Pb3Mg2Se5 (R-3m)

This crystal was derived from Pb3Cd2Se5 (R-3m; itself made from PbSe by substitution) by replacing Cd by Mg.

Method
VASP relaxed the cell in r2SCAN, with PBE PAW potentials (Mg, Se, Pb_d), a 450 eV cutoff, Gaussian smearing of 0.1 eV. That geometry also served for the hybrid HSE06 (VASP). A copy was also relaxed with PBEsol (VASP) and the machine-learned potential MACE-MPA-0.

Computing times, on virtual CPUs of a shared Intel Xeon server
Method | k-points | One run
r2SCAN (VASP) | 9×9×9 | 3.6 min on 8 CPUs
PBEsol (VASP) | 9×9×9 | 2.8 min on 4 CPUs
mBEEF (VASP) | 9×9×9 | 4.4 min on 6 CPUs
HSE06 (VASP) | 5×5×5 | 63 min on 16 CPUs
MACE-MPA-0 | n/a | under 1 s on 1 CPU
One run is the wall time to compute the 10-atom cell from scratch, at fixed geometry with those k-points, plus any analysis of its bands, orbitals and charges, which differs between methods.

Spin-orbit coupling is left out of the properties listed below, though the crystal holds Pb.

Structure
Trigonal, R-3m (No. 166, hexagonal axes), with a = 4.146 Å, c = 51.997 Å
Se 6c (0, 0, 0.2028), 6c (0, 0, 0.3905), 3a (0, 0, 0)
Mg 6c (0, 0, 0.3040)
Pb 6c (0, 0, 0.0944), 3b (0, 0, 1/2)

Mg has 6 Se at 2.80 to 2.84 Å; Pb has 6 Se at 3.04 to 3.08 Å.

Stability
At 0 K, MACE-MPA-0 finds no imaginary vibration in a supercell of 40 atoms.

Properties
Property | Method and value
Band gap (eV) | r2SCAN gives 0.58, HSE06 gives 0.73, PBEsol gives 0.21
Formation energy (eV/atom) | r2SCAN gives −0.942, PBEsol gives −0.790, MACE-MPA-0 gives −0.797
Volume per atom (Å³) | r2SCAN gives 25.80, PBEsol gives 25.15, MACE-MPA-0 gives 26.30
Bulk modulus (GPa) | MACE-MPA-0 gives 50
Harmonic-mean electron mass (m_e) | r2SCAN gives 0.307
Harmonic-mean hole mass (m_e) | r2SCAN gives 0.20

In r2SCAN the gap is indirect; the valence edge is mainly Se p and Pb s.